ErEu2Rh2Ge2 (Pbcm)

The starting structure is that of Er3Rh2Ge2 (Pbcm), with the Er on one of its sites replaced by Eu.

VASP relaxed the atoms and the lattice in PBE+U, with PBE PAW potentials (Ge_d, Rh_pv, Eu, Er_3), a 520 eV cutoff, Gaussian smearing of 0.1 eV, U = 6 eV on Eu f and 5×3×2 k-points along the computed cell's own vectors. The spins are collinear and spin–orbit coupling is left out, so no moment has an orbital part. An atom's moment is the part within a sphere round it, so the atoms' moments needn't add up to the cell's. In a test, a search of spin orders like the one below ended with antiparallel spins for three in four known antiferromagnets, and with parallel ones for seven in eight ferromagnets.

Computing times, on virtual CPUs of a shared Intel Xeon server
Method | k-points | Work | Runs | Total CPU time
PBE+U (VASP) | 5×3×2 | 1 cell of 28 atoms, relaxed | 5 | 110 h
A total includes any relaxation, mostly from another method's geometry, and further runs for band edges, spin states, other properties or references, whose cells and meshes can differ.

The 4f electrons of Er are frozen in the core, as in Er³⁺, so no computed moment includes theirs. By Hund's rules the free ion has 9 μB, from spin and orbit together, and a crystal's field can lower that. The PBE+U formation energy is against the pure elements, each relaxed by the same method, and has no fitted corrections. In a test on known compounds, such values lay typically 0.05 eV per atom from measured enthalpies, and over 0.18 in one case of ten. It doesn't show whether the crystal is stable against other compounds.

Net spin moment of the 28-atom cell, without the 4f electrons of Er: PBE+U gives 56.39 μB
Formation energy: PBE+U gives −0.733 eV/atom
Volume: PBE+U gives 22.50 Å³ per atom

In PBE+U the state given has parallel spins, and no gap or one of under 0.1 eV. Its spins started with sizes of 7 μB on Eu. The crystal was first relaxed from a start with parallel spins, and two other patterns of signs were then tried at that geometry. The first state is the one given. The nearest other had antiparallel spins that cancel, and lay 1 meV per atom of Eu above it. So small a difference leaves the true order open. The relaxation kept the symmetry of the atoms and their starting spins. Any distortions of under 0.02 Å were then averaged out.

The crystal is orthorhombic (Pbcm). Its 28-atom cell in extended XYZ format, in Å:
28
Lattice="5.8809 0 0 0 7.8841 0 0 0 13.5895" pbc="T T T"
Ge 0.94 0.785 3.397
Ge 4.941 7.099 10.192
Ge 4.941 4.727 3.397
Ge 0.94 3.157 10.192
Ge 3.664 1.971 0
Ge 2.217 5.913 0
Ge 2.217 5.913 6.795
Ge 3.664 1.971 6.795
Rh 2.262 0.228 1.285
Rh 3.619 7.656 12.304
Rh 3.619 7.656 8.08
Rh 3.619 4.17 5.51
Rh 2.262 0.228 5.51
Rh 2.262 3.714 8.08
Rh 2.262 3.714 12.304
Rh 3.619 4.17 1.285
Eu 0.802 3.119 1.357
Eu 5.079 4.765 12.232
Eu 5.079 4.765 8.152
Eu 5.079 7.061 5.437
Eu 0.802 3.119 5.437
Eu 0.802 0.823 8.152
Eu 0.802 0.823 12.232
Eu 5.079 7.061 1.357
Er 3.682 1.994 3.397
Er 2.199 5.89 10.192
Er 2.199 5.936 3.397
Er 3.682 1.948 10.192

Spin moments in μB, without the 4f electrons of Er, in the same order of atoms:
PBE+U: −0.02 −0.02 −0.02 −0.02 −0.02 −0.02 −0.02 −0.02 −0.06 −0.06 −0.06 −0.06 −0.06 −0.06 −0.06 −0.06 6.73 6.73 6.73 6.73 6.73 6.73 6.73 6.73 0.01 0.01 0.01 0.01